Relaxed structures: Mg2Cd3Te5

Films of Mg2Cd3Te5 with (100) faces were cut to different thicknesses. Each has the bulk's composition, and bare surfaces. Indices refer to the conventional cell of the ordered crystal (C2). On the cubic axes of the simpler crystal in which Mg and Cd aren't told apart, (100) is of the type {310}. The in-plane lattice was held at the bulk's, and all atoms relaxed.

Mg2Cd3Te5 (C2), relaxed in r2SCAN (VASP):
{"group": "C2", "cell": {"a": 14.561, "b": 6.518, "c": 10.299, "beta": 134.92}, "sites": [["Cd", "2a", 0, 0.999, 0], ["Cd", "4c", 0.1995, 0.9999, 0.6004], ["Mg", "4c", 0.1007, 0.5009, 0.8005], ["Te", "2b", 0, 0.7423, 0.5], ["Te", "4c", 0.0975, 0.2536, 0.299], ["Te", "4c", 0.2012, 0.75, 0.0972]]}

Mg2Cd3Te5 (C2), relaxed in PBEsol (VASP):
{"group": "C2", "cell": {"a": 14.456, "b": 6.47, "c": 10.226, "beta": 134.91}, "sites": [["Cd", "2a", 0, 0.9992, 0], ["Cd", "4c", 0.1998, 0.9998, 0.6003], ["Mg", "4c", 0.1003, 0.5009, 0.8003], ["Te", "2b", 0, 0.7457, 0.5], ["Te", "4c", 0.0985, 0.2518, 0.2994], ["Te", "4c", 0.2008, 0.7501, 0.0985]]}

The (100) surface of Mg2Cd3Te5 (C2), 5.1 Å film, relaxed in r2SCAN (VASP):
10
Lattice="6.5181 0 0 0 10.2998 0 0 0 17.0989" pbc="T T F"
Te 4.452 3.657 6.474
Te 1.633 7.192 7.14
Mg 6.454 2.639 7.932
Cd 3.46 1.813 8.373
Cd 3.133 5.14 8.549
Te 5.607 10.29 8.549
Cd 3.46 8.467 8.726
Mg 6.454 7.642 9.167
Te 1.633 3.088 9.959
Te 4.452 6.623 10.625

The (100) surface of Mg2Cd3Te5 (C2), 5.1 Å film, relaxed in PBEsol (VASP):
10
Lattice="6.4706 0 0 0 10.2257 0 0 0 17.0989" pbc="T T F"
Te 4.357 3.606 6.49
Te 1.605 7.132 7.129
Mg 6.438 2.647 7.882
Cd 3.473 1.796 8.458
Cd 3.085 5.103 8.549
Te 5.61 10.216 8.549
Cd 3.473 8.411 8.641
Mg 6.438 7.559 9.217
Te 1.605 3.074 9.97
Te 4.357 6.6 10.609

The (100) surface of Mg2Cd3Te5 (C2), 10.2 Å film, relaxed in r2SCAN (VASP):
20
Lattice="6.5181 0 0 0 10.2998 0 0 0 22.2051" pbc="T T F"
Te 4.996 4.349 6.197
Te 1.34 7.021 7.249
Cd 3.284 8.75 7.731
Mg 6.077 2.58 7.781
Cd 3.276 5.068 8.186
Te 5.188 0.062 8.721
Te 1.709 2.99 9.479
Mg 0.196 8.067 9.565
Te 4.855 6.225 10.51
Cd 3.3 0.956 10.756
Cd 0.041 4.165 11.449
Te 1.596 9.195 11.695
Mg 3.455 7.353 12.64
Te 4.968 2.131 12.726
Te 1.929 5.059 13.484
Cd 0.017 0.052 14.02
Mg 2.818 2.54 14.424
Cd 0.025 6.671 14.475
Te 4.599 8.4 14.956
Te 1.737 0.772 16.009

The (100) surface of Mg2Cd3Te5 (C2), 10.2 Å film, relaxed in PBEsol (VASP):
20
Lattice="6.4706 0 0 0 10.2257 0 0 0 22.2051" pbc="T T F"
Te 5.11 4.538 6.362
Te 1.253 6.849 7.24
Cd 3.182 8.62 7.769
Mg 6.016 2.608 7.893
Cd 3.253 5.079 8.293
Te 5.117 0.05 8.686
Te 1.751 2.968 9.522
Mg 0.165 7.987 9.526
Te 4.802 6.176 10.566
Cd 3.323 0.919 10.75
Cd 0.088 4.165 11.455
Te 1.566 9.134 11.639
Te 4.986 2.115 12.683
Mg 3.4 7.322 12.679
Te 1.882 5.034 13.519
Cd 0.017 0.005 13.912
Mg 2.781 2.476 14.313
Cd 6.417 6.689 14.436
Te 4.488 8.461 14.965
Te 1.874 0.546 15.843

The (100) surface of Mg2Cd3Te5 (C2), 15.3 Å film, relaxed in r2SCAN (VASP):
30
Lattice="6.5181 0 0 0 10.2998 0 0 0 27.3113" pbc="T T F"
Te 4.959 4.319 6.133
Te 1.311 7.03 7.232
Cd 3.253 8.767 7.688
Mg 6.067 2.606 7.76
Cd 3.273 5.079 8.136
Te 5.183 0.064 8.667
Te 1.673 3.052 9.482
Mg 0.129 8.044 9.55
Te 4.812 6.166 10.474
Cd 3.281 1.019 10.658
Cd 0.044 4.178 11.531
Te 1.691 9.17 11.596
Mg 3.328 7.141 12.612
Te 4.944 2.099 12.669
Te 1.687 5.13 13.656
Cd 0.04 10.28 13.656
Te 4.944 8.162 14.642
Mg 3.328 3.12 14.699
Te 1.691 1.091 15.715
Cd 0.044 6.083 15.78
Cd 3.281 9.242 16.653
Te 4.812 4.095 16.838
Mg 0.129 2.217 17.762
Te 1.673 7.209 17.829
Te 5.183 10.197 18.644
Cd 3.273 5.182 19.176
Cd 3.253 1.494 19.623
Mg 6.067 7.654 19.551
Te 1.311 3.231 20.079
Te 4.959 5.941 21.178

The (100) surface of Mg2Cd3Te5 (C2), 15.3 Å film, relaxed in PBEsol (VASP):
30
Lattice="6.4706 0 0 0 10.2257 0 0 0 27.3113" pbc="T T F"
Te 5.081 4.533 6.309
Te 1.213 6.872 7.263
Cd 3.165 8.624 7.776
Mg 5.997 2.632 7.872
Cd 3.233 5.083 8.245
Te 5.128 0.05 8.65
Te 1.706 3.022 9.529
Mg 0.113 7.976 9.571
Te 4.756 6.116 10.533
Cd 3.294 0.97 10.651
Cd 0.05 4.145 11.528
Te 1.676 9.112 11.607
Te 4.932 2.067 12.64
Mg 3.295 7.103 12.668
Te 1.638 5.093 13.656
Cd 0.053 10.206 13.656
Mg 3.295 3.084 14.643
Te 4.932 8.12 14.671
Te 1.676 1.075 15.705
Cd 0.05 6.042 15.783
Cd 3.294 9.217 16.66
Te 4.756 4.071 16.778
Mg 0.113 2.211 17.74
Te 1.706 7.165 17.782
Te 5.128 10.137 18.661
Cd 3.233 5.104 19.066
Mg 5.997 7.555 19.44
Cd 3.165 1.563 19.535
Te 1.213 3.315 20.049
Te 5.081 5.654 21.002

The (100) surface of Mg2Cd3Te5 (C2), 20.4 Å film, relaxed in r2SCAN (VASP):
40
Lattice="6.5181 0 0 0 10.2998 0 0 0 32.4174" pbc="T T F"
Te 4.948 4.345 6.122
Te 1.301 7.045 7.205
Mg 6.053 2.625 7.743
Cd 3.238 8.786 7.68
Cd 3.258 5.098 8.125
Te 5.174 0.082 8.649
Te 1.659 3.066 9.465
Mg 0.117 8.057 9.519
Te 4.806 6.183 10.46
Cd 3.269 1.034 10.638
Cd 0.025 4.186 11.515
Te 1.685 9.174 11.56
Mg 3.328 7.161 12.597
Te 4.922 2.109 12.656
Te 1.697 5.136 13.621
Cd 0.035 10.284 13.61
Te 4.915 8.206 14.637
Mg 3.272 3.089 14.686
Te 1.661 1.039 15.691
Cd 0.041 6.147 15.694
Te 4.92 4.062 16.726
Cd 3.3 9.254 16.723
Mg 0.013 2.012 17.732
Te 1.656 7.195 17.78
Cd 3.294 5.117 18.807
Te 4.956 10.265 18.796
Te 1.663 2.992 19.761
Mg 0.069 8.24 19.82
Cd 3.284 0.915 20.902
Te 4.944 6.227 20.858
Cd 0.01 4.067 21.78
Te 1.547 9.218 21.958
Mg 3.376 7.344 22.898
Te 4.918 2.035 22.952
Te 1.915 5.019 23.769
Cd -0.001 0.003 24.292
Mg 2.794 2.476 24.675
Cd 6.497 6.615 24.738
Te 4.56 8.356 25.212
Te 1.688 0.756 26.295

The (100) surface of Mg2Cd3Te5 (C2), 20.4 Å film, relaxed in PBEsol (VASP):
40
Lattice="6.4706 0 0 0 10.2257 0 0 0 32.4174" pbc="T T F"
Te 5.064 4.578 6.301
Te 1.209 6.92 7.242
Cd 3.149 8.681 7.769
Mg 5.982 2.678 7.862
Cd 3.219 5.129 8.24
Te 5.114 0.1 8.651
Te 1.692 3.061 9.518
Mg 0.098 8.014 9.546
Te 4.755 6.152 10.526
Cd 3.279 1.017 10.656
Cd 0.036 4.171 11.524
Te 1.668 9.138 11.578
Te 4.906 2.108 12.656
Mg 3.29 7.139 12.656
Cd 0.037 0.004 13.614
Te 1.661 5.104 13.635
Mg 3.252 3.07 14.687
Te 4.901 8.171 14.668
Te 1.652 1.019 15.688
Cd 0.036 6.104 15.697
Te 4.887 4.045 16.73
Cd 3.271 9.186 16.72
Mg 0.017 1.994 17.73
Te 1.666 7.119 17.75
Cd 3.273 5.061 18.803
Te 4.896 10.186 18.782
Te 1.671 2.956 19.762
Mg 0.055 8.152 19.762
Te 4.903 6.152 20.84
Cd 3.272 0.893 20.893
Cd 0.044 4.047 21.761
Te 1.52 9.138 21.891
Te 4.927 2.003 22.899
Mg 3.333 7.276 22.871
Te 1.879 4.964 23.766
Cd 6.455 10.161 24.178
Mg 2.747 2.386 24.556
Cd 6.384 6.609 24.649
Te 4.444 8.37 25.175
Te 1.829 0.486 26.117
